Relaxed structures: Ge3N4

In Ge3N4, every Ge atom was replaced by Si or Zr. Each began in the structure of Ge3N4, and the atoms and the lattice relaxed within its symmetry.

Zr3N4 (I-43d), relaxed in PBE (VASP):
{"group": "I-43d", "cell": {"a": 7.66}, "sites": [["N", "16c", 0.0249, 0.0249, 0.0249], ["Zr", "12b", 0, 0.25, 0.875]]}
